Computed properties of MoMnN (P2/c)

MoMnN was modelled from VMnN (I-4m2; itself made from Mo2N by substitution) by replacing V by Mo, then rearranging the Mo and Mn atoms into a pattern of space group P2/c.

VASP relaxed the cell in PBE, with PBE PAW potentials (N, Mn_pv, Mo_sv), a 520 eV cutoff, Gaussian smearing of 0.1 eV. That geometry also served for r2SCAN (VASP). A copy was also relaxed with the machine-learned potential PET-OMat-S.

Computing times, on virtual CPUs of a shared server
Method | k-points | One run
PBE (VASP) | 7×7×6 | 2.7 min on 12 CPUs
r2SCAN (VASP) | 7×7×6 | 4.8 min on 16 CPUs
PET-OMat-S | n/a | under 1 s on 1 CPU
One run is the wall time to compute the 12-atom cell from scratch, at fixed geometry with those k-points, plus any analysis of its bands, orbitals and charges, which differs between methods.

The density of states is a broadened average over interpolated bands, and can be 20% or more from the value at the Fermi level itself. The formation energy's elemental references include antiferromagnetic fcc Mn. The spins were started parallel, and another order may lie lower.

{"space_group": "P2/c (No. 13)", "abc_angstrom": [4.938, 5.712, 4.9], "angles": [90, 106.77, 90], "sites": [["N", "2f", 0.5, 0.641, 0.25], ["N", "2e", 0, 0.1069, 0.75], ["Mo", "4g", 0.2302, 0.3711, 0.0116], ["Mn", "4g", 0.2539, 0.1279, 0.4911]]}

At 0 K, PET-OMat-S finds no imaginary vibration in a supercell of 48 atoms.

Property | PBE | PET-OMat-S | r2SCAN
Formation energy (eV/atom) | −0.241 | −0.237 | n/a
Spin moment per atom (μB) | 0.68 | n/a | 0.89
Volume per atom (Å³) | 11.03 | 11.09 | n/a
Bulk modulus (GPa) | n/a | 160 | n/a
Density of states within 0.4 eV of E_F (states/eV per atom) | 0.71 | n/a | 0.60

It has no band gap in PBE, and the states at the Fermi level are mainly Mn d and Mo d.